Relaxed structures: Mn2In3

In Mn2In3, a fraction x of the Mn atoms was replaced by Zr. Every composition used one cell of 10 atoms with 4 of these sites, and the atoms and the lattice relaxed.

Mn2In3 (P4/m), spin-polarized, not the ground state, relaxed in HSE06:
{"group": "P4/m", "cell": {"a": 7.019, "c": 4.342}, "sites": [["In", "1a", 0, 0, 0], ["In", "1d", 0.5, 0.5, 0.5], ["In", "4k", 0.1065, 0.6879, 0.5], ["Mn", "4j", 0.2022, 0.3951, 0]]}

ZrMn3In6 (Pm), spin-polarized, relaxed in PBEsol:
{"group": "Pm", "cell": {"a": 6.732, "b": 4.207, "c": 6.765, "beta": 91.25}, "sites": [["In", "1a", 0.0158, 0, 0.0023], ["In", "1b", 0.1081, 0.5, 0.3098], ["In", "1b", 0.3068, 0.5, 0.8926], ["In", "1b", 0.4928, 0.5, 0.4978], ["In", "1b", 0.6827, 0.5, 0.119], ["In", "1b", 0.9014, 0.5, 0.6726], ["Mn", "1a", 0.1846, 0, 0.6023], ["Mn", "1a", 0.393, 0, 0.2244], ["Mn", "1a", 0.8016, 0, 0.3792], ["Zr", "1a", 0.613, 0, 0.8001]]}

ZrMn3In6 (Pm), spin-polarized, relaxed in HSE06:
{"group": "Pm", "cell": {"a": 7.021, "b": 4.329, "c": 7.058, "beta": 91.7}, "sites": [["In", "1a", 0.0051, 0, 0.0055], ["In", "1b", 0.105, 0.5, 0.3115], ["In", "1b", 0.307, 0.5, 0.8871], ["In", "1b", 0.4983, 0.5, 0.4977], ["In", "1b", 0.6815, 0.5, 0.1113], ["In", "1b", 0.9035, 0.5, 0.6821], ["Mn", "1a", 0.1972, 0, 0.6074], ["Mn", "1a", 0.3913, 0, 0.2043], ["Mn", "1a", 0.7959, 0, 0.3908], ["Zr", "1a", 0.615, 0, 0.8024]]}

ZrMnIn3 (P2/m), spin-polarized, not the ground state, relaxed in PBEsol:
{"group": "P2/m", "cell": {"a": 6.798, "b": 4.279, "c": 6.916, "beta": 91.93}, "sites": [["In", "1a", 0, 0, 0], ["In", "1h", 0.5, 0.5, 0.5], ["In", "2n", 0.1153, 0.5, 0.6918], ["In", "2n", 0.3194, 0.5, 0.0995], ["Mn", "2m", 0.3865, 0, 0.8191], ["Zr", "2m", 0.2106, 0, 0.3864]]}

ZrMnIn3 (P2/m), spin-polarized, not the ground state, relaxed in HSE06:
{"group": "P2/m", "cell": {"a": 6.989, "b": 4.375, "c": 7.067, "beta": 92.37}, "sites": [["In", "1a", 0, 0, 0], ["In", "1h", 0.5, 0.5, 0.5], ["In", "2n", 0.1108, 0.5, 0.687], ["In", "2n", 0.3131, 0.5, 0.0978], ["Mn", "2m", 0.39, 0, 0.8038], ["Zr", "2m", 0.2064, 0, 0.383]]}

Zr3MnIn6 (Pm), spin-polarized, relaxed in PBEsol:
{"group": "Pm", "cell": {"a": 6.798, "b": 4.374, "c": 6.998, "beta": 91.34}, "sites": [["In", "1a", 0.0109, 0, 0.994], ["In", "1b", 0.1162, 0.5, 0.6923], ["In", "1b", 0.3116, 0.5, 0.101], ["In", "1b", 0.499, 0.5, 0.4975], ["In", "1b", 0.6739, 0.5, 0.8901], ["In", "1b", 0.8998, 0.5, 0.3158], ["Mn", "1a", 0.3754, 0, 0.8122], ["Zr", "1a", 0.2032, 0, 0.39], ["Zr", "1a", 0.6234, 0, 0.1858], ["Zr", "1a", 0.7865, 0, 0.6213]]}

Zr3MnIn6 (Pm), spin-polarized, relaxed in HSE06:
{"group": "Pm", "cell": {"a": 6.937, "b": 4.44, "c": 7.073, "beta": 91.33}, "sites": [["In", "1a", 0.005, 0, 0.997], ["In", "1b", 0.1095, 0.5, 0.6885], ["In", "1b", 0.3119, 0.5, 0.1048], ["In", "1b", 0.4996, 0.5, 0.4967], ["In", "1b", 0.6801, 0.5, 0.8943], ["In", "1b", 0.8984, 0.5, 0.3158], ["Mn", "1a", 0.3811, 0, 0.8066], ["Zr", "1a", 0.2006, 0, 0.3852], ["Zr", "1a", 0.6226, 0, 0.1901], ["Zr", "1a", 0.7913, 0, 0.6211]]}

Zr2In3 (P4/m), relaxed in PBEsol:
{"group": "P4/m", "cell": {"a": 6.973, "c": 4.425}, "sites": [["In", "1a", 0, 0, 0], ["In", "1d", 0.5, 0.5, 0.5], ["In", "4k", 0.104, 0.6852, 0.5], ["Zr", "4j", 0.1974, 0.3773, 0]]}

Zr2In3 (P4/m), relaxed in HSE06:
{"group": "P4/m", "cell": {"a": 7.014, "c": 4.485}, "sites": [["In", "1a", 0, 0, 0], ["In", "1d", 0.5, 0.5, 0.5], ["In", "4k", 0.1044, 0.6847, 0.5], ["Zr", "4j", 0.1972, 0.3765, 0]]}
